Relaxed structures: VNi2Ga

In VNi2Ga, one V atom in 8 was replaced by Ti, Mo or W. All runs used one cell of 32 atoms, in which the atoms and the lattice relaxed.

VNi2Ga (Fm-3m), relaxed in r2SCAN+SOC:
{"group": "Fm-3m", "cell": {"a": 5.741}, "sites": [["Ga", "4b", 0, 0, 0.5], ["Ni", "8c", 0.25, 0.25, 0.25], ["V", "4a", 0, 0, 0]]}

Ti substituting for V in VNi2Ga (Fm-3m), 1 in 8, relaxed in r2SCAN:
{"group": "Fm-3m", "cell": {"a": 11.506}, "sites": [["Ga", "8c", 0.25, 0.25, 0.25], ["Ga", "24e", 0, 0, 0.2502], ["Ni", "32f", 0.1251, 0.1251, 0.3749], ["Ni", "32f", 0.1271, 0.1271, 0.1271], ["Ti", "4a", 0, 0, 0], ["V", "4b", 0, 0, 0.5], ["V", "24d", 0, 0.25, 0.25]]}

Ti substituting for V in VNi2Ga (Fm-3m), 1 in 8, relaxed in PBEsol:
{"group": "Fm-3m", "cell": {"a": 11.469}, "sites": [["Ga", "8c", 0.25, 0.25, 0.25], ["Ga", "24e", 0, 0, 0.2505], ["Ni", "32f", 0.1253, 0.1253, 0.3747], ["Ni", "32f", 0.1268, 0.1268, 0.1268], ["Ti", "4a", 0, 0, 0], ["V", "4b", 0, 0, 0.5], ["V", "24d", 0, 0.25, 0.25]]}

Mo substituting for V in VNi2Ga (Fm-3m), 1 in 8, relaxed in r2SCAN:
{"group": "Fm-3m", "cell": {"a": 11.512}, "sites": [["Ga", "8c", 0.25, 0.25, 0.25], ["Ga", "24e", 0, 0, 0.2493], ["Mo", "4a", 0, 0, 0], ["Ni", "32f", 0.1243, 0.1243, 0.3757], ["Ni", "32f", 0.1276, 0.1276, 0.1276], ["V", "4b", 0, 0, 0.5], ["V", "24d", 0, 0.25, 0.25]]}

Mo substituting for V in VNi2Ga (Fm-3m), 1 in 8, relaxed in PBEsol:
{"group": "Fm-3m", "cell": {"a": 11.476}, "sites": [["Ga", "8c", 0.25, 0.25, 0.25], ["Ga", "24e", 0, 0, 0.2491], ["Mo", "4a", 0, 0, 0], ["Ni", "32f", 0.1242, 0.1242, 0.3758], ["Ni", "32f", 0.1277, 0.1277, 0.1277], ["V", "4b", 0, 0, 0.5], ["V", "24d", 0, 0.25, 0.25]]}

W substituting for V in VNi2Ga (Fm-3m), 1 in 8, relaxed in r2SCAN:
{"group": "Fm-3m", "cell": {"a": 11.515}, "sites": [["Ga", "8c", 0.25, 0.25, 0.25], ["Ga", "24e", 0, 0, 0.2508], ["Ni", "32f", 0.1249, 0.1249, 0.3751], ["Ni", "32f", 0.1262, 0.1262, 0.1262], ["V", "4b", 0, 0, 0.5], ["V", "24d", 0, 0.25, 0.25], ["W", "4a", 0, 0, 0]]}

W substituting for V in VNi2Ga (Fm-3m), 1 in 8, relaxed in PBEsol:
{"group": "Fm-3m", "cell": {"a": 11.48}, "sites": [["Ga", "8c", 0.25, 0.25, 0.25], ["Ga", "24e", 0, 0, 0.2509], ["Ni", "32f", 0.1249, 0.1249, 0.3751], ["Ni", "32f", 0.1263, 0.1263, 0.1263], ["V", "4b", 0, 0, 0.5], ["V", "24d", 0, 0.25, 0.25], ["W", "4a", 0, 0, 0]]}

W substituting for V in VNi2Ga (Fm-3m), 1 in 8, relaxed in r2SCAN+SOC:
{"group": "Fm-3m", "cell": {"a": 11.514}, "sites": [["Ga", "8c", 0.25, 0.25, 0.25], ["Ga", "24e", 0, 0, 0.2508], ["Ni", "32f", 0.1249, 0.1249, 0.3751], ["Ni", "32f", 0.1262, 0.1262, 0.1262], ["V", "4b", 0, 0, 0.5], ["V", "24d", 0, 0.25, 0.25], ["W", "4a", 0, 0, 0]]}
